Rb3KMn2F12 (P-4m2)

The starting structure is that of RbK3Mn2F12 (P-4m2), with K replaced by Rb, and Rb replaced by K.

VASP relaxed the atoms and the lattice in PBE+U, with PBE PAW potentials (F, K_sv, Mn_pv, Rb_sv), a 520 eV cutoff, Gaussian smearing of 0.05 eV, U = 3.9 eV on Mn d and 4×4×3 k-points along the computed cell's own vectors. r2SCAN was run once at that geometry, with no U, from the same starting spins. The spins are collinear and spin–orbit coupling is left out, so no moment has an orbital part. An atom's moment is the part within a sphere round it, so the atoms' moments needn't add up to the cell's. In a test, such moments on V to Ni lay typically 0.2 to 0.4 μB from measured ordered moments. In a test, a search of spin orders like the one below ended with antiparallel spins for three in four known antiferromagnets, and with parallel ones for seven in eight ferromagnets.

Computing times, on virtual CPUs of a shared server
Method | k-points | Work | Runs | Total CPU time
PBE+U (VASP) | 4×4×3 | 1 cell of 18 atoms, relaxed | 3 | 60 min
r2SCAN (VASP) | 4×4×3 | 1 cell of 18 atoms, fixed geometry | 1 | 51 min
A total includes any relaxation, mostly from another method's geometry, and further runs for band edges, spin states, other properties or references, whose cells and meshes can differ.

The PBE+U formation energy is against the pure elements, each relaxed by the same method but with no U on Mn. It includes the fitted corrections of Wang et al. (2021) that the Materials Project uses: −0.462 eV for each F and −1.668 eV for each Mn. In a test on known compounds, such values lay typically 0.05 eV per atom from measured enthalpies, and over 0.18 in one case of ten. It doesn't show whether the crystal is stable against other compounds.

The crystal is tetragonal, P-4m2 (No. 115), with a = 6.100 Å, c = 8.621 Å. These and the sites are of the conventional cell, and the computed one has 18 atoms.

Element | Site | Position | Spin moment in PBE+U (μB) | Spin moment in r2SCAN (μB)
F | 2g | 0, 1/2, 0.4686 | 0.00 | 0.02
F | 2g | 0, 1/2, 0.0406 | 0.00 | 0.02
F | 8l | 0.2148, 0.2871, 0.2550 | 0.00 | 0.02
K | 1c | 1/2, 1/2, 1/2 | 0.00 | 0.00
Mn | 2g | 0, 1/2, 0.2550 | 2.97 | 2.82
Rb | 1a | 0, 0, 0 | 0.00 | 0.00
Rb | 1b | 1/2, 1/2, 0 | 0.00 | 0.00
Rb | 1d | 0, 0, 1/2 | 0.00 | 0.00

Property | Method and value
Net spin moment of the 18-atom cell | PBE+U gives 6.00 μB, r2SCAN gives 6.00 μB
Formation energy | PBE+U gives −2.916 eV/atom
Volume | PBE+U gives 17.82 Å³ per atom

In PBE+U the state given has parallel spins, and a gap at the computed k-points. Its spins started with sizes of 5 μB on Mn. The crystal was first relaxed from a start with parallel spins, and one other pattern of signs was then tried at that geometry. The first state is the one given. The other had antiparallel spins that cancel, and lay within 1 meV per atom of Mn of it, above or below. So small a difference leaves the true order open. The relaxation kept the symmetry of the atoms and their starting spins. Any distortions of under 0.02 Å were then averaged out.